Tetragonal TiZr4 from first principles

TiZr4 was modelled from ScZr4 (I4/m) by replacing Sc by Ti.

How was it computed?
The geometry is from r2SCAN (our DFT code, 500 eV cutoff) under symmetry constraints. Values from the hybrid HSE06 (our DFT code) follow a separate relaxation.

Computing times, on virtual CPUs of a shared AMD EPYC server
Method | k-points | One run
r2SCAN (our DFT code) | 9×9×9 | 76 s on 1 CPU
r2SCAN+SOC (our DFT code) | 9×9×9 | 57 s on 2 CPUs
TM (VASP) | 9×9×9 | not given
HSE06 (our DFT code) | 7×7×7 | 36 s on 4 CPUs
HSEsol (our DFT code) | 7×7×7 | 38 s on 4 CPUs
One run is the wall time to compute the 5-atom cell from scratch, at fixed geometry with those k-points, plus any analysis of its bands, orbitals and charges, which differs between methods.

The plasma energy is the unscreened one, from the bands' slopes on the Fermi surface, which was sampled on a fine grid of its own, and not on the k-mesh. It is not the plasmon's energy, which is shifted by transitions between bands. Among metals that have been measured, Drude fits to optical data mostly come within 10% of such values for simple and noble metals. They are up to about 40% lower for transition metals and their compounds, and lower still for strongly correlated ones. The mean over directions is a root mean square. The resistivity is only the part that phonons cause in a perfect, ordered crystal, by the Boltzmann equation with harmonic phonons and no thermal expansion. In tests, half of 74 compounds measured 1.1 to 2 times r2SCAN's value, or 1.2 to 2.1 times PBEsol's, in part from their defects. A quarter measured more, carbides often several times as much, and a few about a third less than was computed. With a mean free path under about 3 nm a real metal's resistivity begins to saturate. That is left out, and may be why PBEsol puts titanium's and vanadium's about 25% high. Vanadium's is 60% high in r2SCAN, which makes its coupling too strong. The mean over directions is the inverse of the mean conductivity, and is near a polycrystal's value. HSE06 tends to make a metal's bands too wide and its moments too large, so a GGA is often nearer to measurement.

Where are the atoms?
The crystal is tetragonal (I4/m). Its primitive cell in extended XYZ format, in Å:
5
Lattice="-3.5404 3.5404 2.2036 3.5404 -3.5404 2.2036 3.5404 3.5404 -2.2036" pbc="T T T"
Ti 0 0 0
Zr 2.832 1.472 0
Zr 0.708 2.068 2.204
Zr 1.472 4.249 0
Zr 2.068 -0.708 2.204

What does the calculation predict?
Method | Formation energy (eV/atom) | Volume per atom (Å³) | Resistivity from phonons at 300 K (mean over directions), in μΩ cm | Drude plasma energy (mean over directions), in eV
r2SCAN | 0.080 | 22.10 | 66.8 | 4.28
HSE06 | 0.117 | 22.11 | n/a | n/a

It has no band gap in r2SCAN, and the states at the Fermi level are mainly Zr d and Ti d. It has none in HSE06 or HSEsol either.

What is known of its stability?
At 0 K, r2SCAN finds no imaginary vibration in a supercell of 320 atoms. In r2SCAN it is unstable against its elements.